Relaxed structures: Ni3Ag6Sn2Bi

In Ni3Ag6Sn2Bi, every Ni atom was replaced by Co, Pd or Au. Each began in the structure of Ni3Ag6Sn2Bi, and the atoms and the lattice relaxed within its symmetry.

Ni3Ag6Sn2Bi (P3m1), unstable to distortion according to a learned potential, relaxed in r2SCAN+rVV10:
{"group": "P3m1", "cell": {"a": 4.46, "c": 11.992}, "sites": [["Ag", "1a", 0, 0, 0.2658], ["Ag", "1a", 0, 0, 0.737], ["Ag", "1b", "1/3", "2/3", 0.1566], ["Ag", "1b", "1/3", "2/3", 0.8161], ["Ag", "1c", "2/3", "1/3", 0.6598], ["Ag", "1c", "2/3", "1/3", 0.9014], ["Bi", "1a", 0, 0, 0.0216], ["Ni", "1a", 0, 0, 0.4938], ["Ni", "1b", "1/3", "2/3", 0.3705], ["Ni", "1c", "2/3", "1/3", 0.1343], ["Sn", "1b", "1/3", "2/3", 0.5719], ["Sn", "1c", "2/3", "1/3", 0.3711]]}

Co3Ag6Sn2Bi (P3m1), spin-polarized, unstable to distortion according to a learned potential, relaxed in PBEsol:
{"group": "P3m1", "cell": {"a": 4.392, "c": 12.192}, "sites": [["Ag", "1a", 0, 0, 0.2676], ["Ag", "1a", 0, 0, 0.7385], ["Ag", "1b", "1/3", "2/3", 0.1641], ["Ag", "1b", "1/3", "2/3", 0.8116], ["Ag", "1c", "2/3", "1/3", 0.6567], ["Ag", "1c", "2/3", "1/3", 0.8975], ["Bi", "1a", 0, 0, 0.0231], ["Co", "1a", 0, 0, 0.4964], ["Co", "1b", "1/3", "2/3", 0.3712], ["Co", "1c", "2/3", "1/3", 0.1266], ["Sn", "1b", "1/3", "2/3", 0.5688], ["Sn", "1c", "2/3", "1/3", 0.3779]]}

Co3Ag6Sn2Bi (P3m1), spin-polarized, unstable to distortion according to a learned potential, relaxed in r2SCAN+rVV10:
{"group": "P3m1", "cell": {"a": 4.503, "c": 11.903}, "sites": [["Ag", "1a", 0, 0, 0.2646], ["Ag", "1a", 0, 0, 0.7385], ["Ag", "1b", "1/3", "2/3", 0.1507], ["Ag", "1b", "1/3", "2/3", 0.8165], ["Ag", "1c", "2/3", "1/3", 0.6602], ["Ag", "1c", "2/3", "1/3", 0.9019], ["Bi", "1a", 0, 0, 0.0137], ["Co", "1a", 0, 0, 0.4974], ["Co", "1b", "1/3", "2/3", 0.3663], ["Co", "1c", "2/3", "1/3", 0.1423], ["Sn", "1b", "1/3", "2/3", 0.5725], ["Sn", "1c", "2/3", "1/3", 0.3753]]}

Co3Ag6Sn2Bi (P3m1), spin-polarized, unstable to distortion according to a learned potential, relaxed in HSE06 (doubtful):
{"group": "P3m1", "cell": {"a": 4.69, "c": 11.767}, "sites": [["Ag", "1a", 0, 0, 0.262], ["Ag", "1a", 0, 0, 0.7409], ["Ag", "1b", "1/3", "2/3", 0.1192], ["Ag", "1b", "1/3", "2/3", 0.8275], ["Ag", "1c", "2/3", "1/3", 0.6644], ["Ag", "1c", "2/3", "1/3", 0.9074], ["Bi", "1a", 0, 0, 0.0048], ["Co", "1a", 0, 0, 0.5021], ["Co", "1b", "1/3", "2/3", 0.3448], ["Co", "1c", "2/3", "1/3", 0.1575], ["Sn", "1b", "1/3", "2/3", 0.5797], ["Sn", "1c", "2/3", "1/3", 0.3898]]}

Pd3Ag6Sn2Bi (P3m1), unstable to distortion according to a learned potential, relaxed in PBEsol:
{"group": "P3m1", "cell": {"a": 4.613, "c": 11.697}, "sites": [["Ag", "1a", 0, 0, 0.2577], ["Ag", "1a", 0, 0, 0.7464], ["Ag", "1b", "1/3", "2/3", 0.1244], ["Ag", "1b", "1/3", "2/3", 0.83], ["Ag", "1c", "2/3", "1/3", 0.6596], ["Ag", "1c", "2/3", "1/3", 0.8996], ["Bi", "1a", 0, 0, 0.007], ["Pd", "1a", 0, 0, 0.5027], ["Pd", "1b", "1/3", "2/3", 0.3612], ["Pd", "1c", "2/3", "1/3", 0.1473], ["Sn", "1b", "1/3", "2/3", 0.5861], ["Sn", "1c", "2/3", "1/3", 0.3779]]}

Pd3Ag6Sn2Bi (P3m1), unstable to distortion according to a learned potential, relaxed in r2SCAN+rVV10:
{"group": "P3m1", "cell": {"a": 4.631, "c": 11.762}, "sites": [["Ag", "1a", 0, 0, 0.258], ["Ag", "1a", 0, 0, 0.746], ["Ag", "1b", "1/3", "2/3", 0.1275], ["Ag", "1b", "1/3", "2/3", 0.8288], ["Ag", "1c", "2/3", "1/3", 0.6593], ["Ag", "1c", "2/3", "1/3", 0.8995], ["Bi", "1a", 0, 0, 0.0065], ["Pd", "1a", 0, 0, 0.5031], ["Pd", "1b", "1/3", "2/3", 0.3635], ["Pd", "1c", "2/3", "1/3", 0.1461], ["Sn", "1b", "1/3", "2/3", 0.586], ["Sn", "1c", "2/3", "1/3", 0.3757]]}

Pd3Ag6Sn2Bi (P3m1), unstable to distortion according to a learned potential, relaxed in HSE06:
{"group": "P3m1", "cell": {"a": 4.677, "c": 11.775}, "sites": [["Ag", "1a", 0, 0, 0.2582], ["Ag", "1a", 0, 0, 0.7465], ["Ag", "1b", "1/3", "2/3", 0.1207], ["Ag", "1b", "1/3", "2/3", 0.8296], ["Ag", "1c", "2/3", "1/3", 0.6574], ["Ag", "1c", "2/3", "1/3", 0.9027], ["Bi", "1a", 0, 0, 0.0061], ["Pd", "1a", 0, 0, 0.5035], ["Pd", "1b", "1/3", "2/3", 0.3616], ["Pd", "1c", "2/3", "1/3", 0.151], ["Sn", "1b", "1/3", "2/3", 0.584], ["Sn", "1c", "2/3", "1/3", 0.3786]]}

Au3Ag6Sn2Bi (P3m1), unstable to distortion according to a learned potential, relaxed in PBEsol:
{"group": "P3m1", "cell": {"a": 4.754, "c": 11.695}, "sites": [["Ag", "1a", 0, 0, 0.2559], ["Ag", "1a", 0, 0, 0.7486], ["Ag", "1b", "1/3", "2/3", 0.0994], ["Ag", "1b", "1/3", "2/3", 0.8362], ["Ag", "1c", "2/3", "1/3", 0.6716], ["Ag", "1c", "2/3", "1/3", 0.9039], ["Au", "1a", 0, 0, 0.507], ["Au", "1b", "1/3", "2/3", 0.3346], ["Au", "1c", "2/3", "1/3", 0.1557], ["Bi", "1a", 0, 0, 0.9992], ["Sn", "1b", "1/3", "2/3", 0.5897], ["Sn", "1c", "2/3", "1/3", 0.3982]]}

Au3Ag6Sn2Bi (P3m1), unstable to distortion according to a learned potential, relaxed in r2SCAN+rVV10:
{"group": "P3m1", "cell": {"a": 4.77, "c": 11.816}, "sites": [["Ag", "1a", 0, 0, 0.2553], ["Ag", "1a", 0, 0, 0.7498], ["Ag", "1b", "1/3", "2/3", 0.1008], ["Ag", "1b", "1/3", "2/3", 0.833], ["Ag", "1c", "2/3", "1/3", 0.674], ["Ag", "1c", "2/3", "1/3", 0.9049], ["Au", "1a", 0, 0, 0.5096], ["Au", "1b", "1/3", "2/3", 0.3353], ["Au", "1c", "2/3", "1/3", 0.1563], ["Bi", "1a", 0, 0, 0.9984], ["Sn", "1b", "1/3", "2/3", 0.5869], ["Sn", "1c", "2/3", "1/3", 0.3959]]}

Au3Ag6Sn2Bi (P3m1), unstable to distortion according to a learned potential, relaxed in HSE06:
{"group": "P3m1", "cell": {"a": 4.822, "c": 11.893}, "sites": [["Ag", "1a", 0, 0, 0.2552], ["Ag", "1a", 0, 0, 0.749], ["Ag", "1b", "1/3", "2/3", 0.1008], ["Ag", "1b", "1/3", "2/3", 0.8334], ["Ag", "1c", "2/3", "1/3", 0.6726], ["Ag", "1c", "2/3", "1/3", 0.9064], ["Au", "1a", 0, 0, 0.5086], ["Au", "1b", "1/3", "2/3", 0.336], ["Au", "1c", "2/3", "1/3", 0.1575], ["Bi", "1a", 0, 0, 0.9985], ["Sn", "1b", "1/3", "2/3", 0.5855], ["Sn", "1c", "2/3", "1/3", 0.3966]]}

Au3Ag6Sn2Bi (P3m1), held on the lattice of Ni3Ag6Sn2Bi, relaxed in r2SCAN:
{"group": "P3m1", "cell": {"a": 4.468, "c": 12.206}, "sites": [["Ag", "1a", 0, 0, 0.248], ["Ag", "1a", 0, 0, 0.7523], ["Ag", "1b", "1/3", "2/3", 0.0939], ["Ag", "1b", "1/3", "2/3", 0.8288], ["Ag", "1c", "2/3", "1/3", 0.6779], ["Ag", "1c", "2/3", "1/3", 0.902], ["Au", "1a", 0, 0, 0.5076], ["Au", "1b", "1/3", "2/3", 0.3254], ["Au", "1c", "2/3", "1/3", 0.1677], ["Bi", "1a", 0, 0, 0.9978], ["Sn", "1b", "1/3", "2/3", 0.5927], ["Sn", "1c", "2/3", "1/3", 0.4059]]}

Au3Ag6Sn2Bi (P3m1), held on the lattice of Ni3Ag6Sn2Bi, relaxed in PBEsol:
{"group": "P3m1", "cell": {"a": 4.458, "c": 11.861}, "sites": [["Ag", "1a", 0, 0, 0.2502], ["Ag", "1a", 0, 0, 0.7508], ["Ag", "1b", "1/3", "2/3", 0.0926], ["Ag", "1b", "1/3", "2/3", 0.832], ["Ag", "1c", "2/3", "1/3", 0.6749], ["Ag", "1c", "2/3", "1/3", 0.9033], ["Au", "1a", 0, 0, 0.5055], ["Au", "1b", "1/3", "2/3", 0.327], ["Au", "1c", "2/3", "1/3", 0.1654], ["Bi", "1a", 0, 0, 0.9985], ["Sn", "1b", "1/3", "2/3", 0.5933], ["Sn", "1c", "2/3", "1/3", 0.4065]]}

Au3Ag6Sn2Bi (P3m1), held on the lattice of Ni3Ag6Sn2Bi, relaxed in r2SCAN+rVV10:
{"group": "P3m1", "cell": {"a": 4.459, "c": 12.005}, "sites": [["Ag", "1a", 0, 0, 0.2491], ["Ag", "1a", 0, 0, 0.7516], ["Ag", "1b", "1/3", "2/3", 0.0926], ["Ag", "1b", "1/3", "2/3", 0.8303], ["Ag", "1c", "2/3", "1/3", 0.6767], ["Ag", "1c", "2/3", "1/3", 0.9032], ["Au", "1a", 0, 0, 0.5067], ["Au", "1b", "1/3", "2/3", 0.3261], ["Au", "1c", "2/3", "1/3", 0.1667], ["Bi", "1a", 0, 0, 0.9981], ["Sn", "1b", "1/3", "2/3", 0.5929], ["Sn", "1c", "2/3", "1/3", 0.406]]}

Au3Ag6Sn2Bi (P3m1), held on the lattice of Ni3Ag6Sn2Bi, relaxed in HSE06:
{"group": "P3m1", "cell": {"a": 4.529, "c": 11.797}, "sites": [["Ag", "1a", 0, 0, 0.2511], ["Ag", "1a", 0, 0, 0.7501], ["Ag", "1b", "1/3", "2/3", 0.0919], ["Ag", "1b", "1/3", "2/3", 0.8322], ["Ag", "1c", "2/3", "1/3", 0.6739], ["Ag", "1c", "2/3", "1/3", 0.9061], ["Au", "1a", 0, 0, 0.5051], ["Au", "1b", "1/3", "2/3", 0.3287], ["Au", "1c", "2/3", "1/3", 0.1654], ["Bi", "1a", 0, 0, 0.999], ["Sn", "1b", "1/3", "2/3", 0.5911], ["Sn", "1c", "2/3", "1/3", 0.4055]]}
